Relaxed structures: InTaO4

The In and Ta atoms of InTaO4 were arranged in different patterns on the sites that they share. All patterns used one cell of 24 atoms with 8 of these sites, and the atoms and the lattice relaxed.

InTaO4 (C2), relaxed in HSE06 (VASP):
{"group": "C2", "cell": {"a": 9.644, "b": 11.567, "c": 7.083, "beta": 132.64}, "sites": [["In", "2a", 0, 0.7106, 0], ["In", "2b", 0, 0.2862, 0.5], ["In", "4c", 0.2483, 0.0353, 0.5034], ["O", "4c", 0.0101, 0.9234, 0.3189], ["O", "4c", 0.0126, 0.4318, 0.3029], ["O", "4c", 0.0486, 0.1781, 0.3062], ["O", "4c", 0.0551, 0.6855, 0.3521], ["O", "4c", 0.1889, 0.0697, 0.1456], ["O", "4c", 0.2023, 0.563, 0.1562], ["O", "4c", 0.221, 0.8271, 0.1615], ["O", "4c", 0.2213, 0.3123, 0.1764], ["Ta", "2a", 0, 0.213, 0], ["Ta", "2b", 0, 0.7869, 0.5], ["Ta", "4c", 0.2494, 0.9618, 0.0093]]}

InTaO4 (C2), relaxed in PBEsol (VASP):
{"group": "C2", "cell": {"a": 9.651, "b": 11.563, "c": 7.086, "beta": 132.65}, "sites": [["In", "2a", 0, 0.0354, 0], ["In", "2b", 0, 0.46, 0.5], ["In", "4c", 0.2491, 0.785, 0.0029], ["O", "4c", 0.0113, 0.6729, 0.8188], ["O", "4c", 0.0126, 0.1803, 0.8021], ["O", "4c", 0.0485, 0.9275, 0.8062], ["O", "4c", 0.0544, 0.4343, 0.8513], ["O", "4c", 0.1889, 0.8211, 0.6454], ["O", "4c", 0.203, 0.3136, 0.6571], ["O", "4c", 0.2203, 0.5775, 0.6622], ["O", "4c", 0.2222, 0.0636, 0.6775], ["Ta", "2a", 0, 0.5372, 0], ["Ta", "2b", 0, 0.9644, 0.5], ["Ta", "4c", 0.2484, 0.7119, 0.5083]]}

InTaO4 (Pnc2), relaxed in HSE06 (VASP):
{"group": "Pnc2", "cell": {"a": 5.244, "b": 4.798, "c": 5.772}, "sites": [["In", "2a", 0, 0, 0.6808], ["O", "4c", 0.1917, 0.2087, 0.3924], ["O", "4c", 0.3498, 0.7403, 0.1136], ["Ta", "2b", 0.5, 0, 0.3211]]}

InTaO4 (Pnc2), relaxed in PBEsol (VASP):
{"group": "Pnc2", "cell": {"a": 5.249, "b": 4.8, "c": 5.769}, "sites": [["In", "2a", 0, 0, 0.1817], ["O", "4c", 0.1917, 0.7098, 0.3939], ["O", "4c", 0.3496, 0.2397, 0.1117], ["Ta", "2b", 0.5, 0, 0.8209]]}

InTaO4 (P21212), relaxed in HSE06 (VASP):
{"group": "P2_12_12", "cell": {"a": 4.81, "b": 5.149, "c": 5.887}, "sites": [["In", "2a", 0, 0, 0.5653], ["O", "4c", 0.2122, 0.3363, 0.6584], ["O", "4c", 0.2437, 0.8154, 0.8814], ["Ta", "2b", 0, 0.5, 0.9127]]}

InTaO4 (P21212), relaxed in PBEsol (VASP):
{"group": "P2_12_12", "cell": {"a": 4.805, "b": 5.151, "c": 5.892}, "sites": [["In", "2a", 0, 0, 0.5661], ["O", "4c", 0.2156, 0.3356, 0.6607], ["O", "4c", 0.2436, 0.8155, 0.8789], ["Ta", "2b", 0, 0.5, 0.9139]]}

InTaO4 (P21212), relaxed in r2SCAN (VASP):
{"group": "P2_12_12", "cell": {"a": 4.808, "b": 5.172, "c": 5.888}, "sites": [["In", "2a", 0, 0, 0.5676], ["O", "4c", 0.2147, 0.3365, 0.6592], ["O", "4c", 0.2431, 0.8163, 0.8794], ["Ta", "2b", 0, 0.5, 0.9125]]}
